MgZn5S6 (R3)

MgZn5S6 was modelled from MgZn5O6 (R3; itself made from ZnO by substitution) by replacing O by S.

Method
PBEsol: plane-wave DFT (GPAW), gave the structure
SevenNet-0: machine-learned potential, relaxed for itself
LAK: meta-GGA DFT (VASP), at the PBEsol geometry

Computing times, on virtual CPUs of a shared server
Method | k-points | One run
PBEsol (GPAW) | 5×5×5 | 3.7 min on 6 CPUs
LAK (VASP) | 5×5×5 | not given
SevenNet-0 | n/a | under 1 s on 1 CPU
One run is the wall time to compute the 12-atom cell from scratch, at fixed geometry with those k-points, plus any analysis of its bands, orbitals and charges, which differs between methods.

The formation energy's elemental references include the S8 molecule.

Structure
{"space_group": "R3 (No. 146, hexagonal axes)", "abc_angstrom": [6.622, 6.622, 18.755], "angles": [90, 90, 120], "sites": [["S", "9b", 0.3353, 0.3212, 0.0419], ["S", "3a", 0, 0, 0.8756], ["S", "3a", 0, 0, 0.539], ["S", "3a", 0, 0, 0.2044], ["Mg", "3a", 0, 0, 0.3339], ["Zn", "9b", 0.3356, 0.3318, 0.1658], ["Zn", "3a", 0, 0, 0], ["Zn", "3a", 0, 0, 0.6637]]}

Mg has 4 S at 2.42 to 2.43 Å; Zn has 4 S at 2.31 to 2.35 Å.

Properties
Property | Method and value
Band gap (eV) | PBEsol gives 2.27, LAK gives 3.48
Formation energy (eV/atom) | PBEsol gives −0.920, SevenNet-0 gives −0.903
Volume per atom (Å³) | PBEsol gives 19.79, SevenNet-0 gives 20.73
Bulk modulus (GPa) | SevenNet-0 gives 67
Harmonic-mean electron mass (m_e) | PBEsol gives 0.184
Harmonic-mean hole mass (m_e) | PBEsol gives 0.47

In PBEsol the gap is direct; the valence edge is mainly S p; the conduction edge is mainly Zn s and S s.

Stability
At 0 K, SevenNet-0 finds no imaginary vibration at the zone centre.